Relaxed structures: LaCuAlSi2

One point defect at a time was put into LaCuAlSi2: Al vacancy; La-on-Al antisite. The perfect cell has 25 atoms. Its lattice was held, and the atoms relaxed.

A neutral Al vacancy in LaCuAlSi2 (I-4m2), 25-atom cell, relaxed in r2SCAN:
{"group": "I-4", "cell": {"a": 9.217, "c": 10.676}, "sites": [["Al", "8g", 0.0985, 0.7971, 0.2474], ["Cu", "2c", 0, 0.5, 0.25], ["Cu", "8g", 0.1043, 0.8042, 0.7502], ["La", "2a", 0, 0, 0], ["La", "8g", 0.0983, 0.3015, 0.5065], ["Si", "4e", 0, 0, 0.3834], ["Si", "8g", 0.0946, 0.309, 0.8724], ["Si", "8g", 0.101, 0.3007, 0.1109]]}

A neutral Al vacancy in LaCuAlSi2 (I-4m2), 25-atom cell, relaxed in PBEsol:
{"group": "I-4", "cell": {"a": 9.108, "c": 10.652}, "sites": [["Al", "8g", 0.101, 0.7961, 0.2472], ["Cu", "2c", 0, 0.5, 0.25], ["Cu", "8g", 0.1046, 0.8047, 0.7511], ["La", "2a", 0, 0, 0], ["La", "8g", 0.1, 0.2991, 0.5039], ["Si", "4e", 0, 0, 0.3834], ["Si", "8g", 0.0902, 0.3179, 0.8675], ["Si", "8g", 0.099, 0.3008, 0.1072]]}

A neutral La-on-Al antisite in LaCuAlSi2 (I-4m2), 25-atom cell, relaxed in r2SCAN:
{"group": "I-4", "cell": {"a": 9.217, "c": 10.676}, "sites": [["Al", "8g", 0.0988, 0.8085, 0.2488], ["Cu", "2c", 0, 0.5, 0.25], ["Cu", "8g", 0.104, 0.816, 0.7444], ["La", "2a", 0, 0, 0], ["La", "2d", 0, 0.5, 0.75], ["La", "8g", 0.0946, 0.3041, 0.5005], ["Si", "4e", 0, 0, 0.389], ["Si", "8g", 0.1051, 0.2999, 0.1264], ["Si", "8g", 0.1104, 0.2843, 0.9023]]}

A neutral La-on-Al antisite in LaCuAlSi2 (I-4m2), 25-atom cell, relaxed in PBEsol:
{"group": "I-4", "cell": {"a": 9.108, "c": 10.652}, "sites": [["Al", "8g", 0.0991, 0.8079, 0.2494], ["Cu", "2c", 0, 0.5, 0.25], ["Cu", "8g", 0.104, 0.8146, 0.7448], ["La", "2a", 0, 0, 0], ["La", "2d", 0, 0.5, 0.75], ["La", "8g", 0.0946, 0.3043, 0.5008], ["Si", "4e", 0, 0, 0.39], ["Si", "8g", 0.1043, 0.2998, 0.1244], ["Si", "8g", 0.1101, 0.2845, 0.9018]]}
